Relaxed structures: ZrPbH3

In ZrPbH3, every Pb atom was replaced by Si, Ge or Sb. Each began in the structure of ZrPbH3, and the atoms and the lattice relaxed within its symmetry.

ZrSiH3 (Cmcm), unstable to distortion according to a learned potential, relaxed in PBE (Quantum ESPRESSO):
{"group": "Cmcm", "cell": {"a": 3.548, "b": 10.145, "c": 5.43}, "sites": [["H", "4c", 0, 0.435, 0.75], ["H", "8f", 0, 0.3202, 0.0764], ["Si", "4c", 0, 0.046, 0.25], ["Zr", "4c", 0, 0.2309, 0.75]]}

ZrGeH3 (Cmcm), held on the lattice of ZrPbH3, relaxed in PBE (Quantum ESPRESSO):
{"group": "Cmcm", "cell": {"a": 3.79, "b": 11.816, "c": 5.833}, "sites": [["Ge", "4c", 0, 0.0468, 0.75], ["H", "4c", 0, 0.4125, 0.25], ["H", "8f", 0, 0.2977, 0.5801], ["Zr", "4c", 0, 0.2413, 0.25]]}
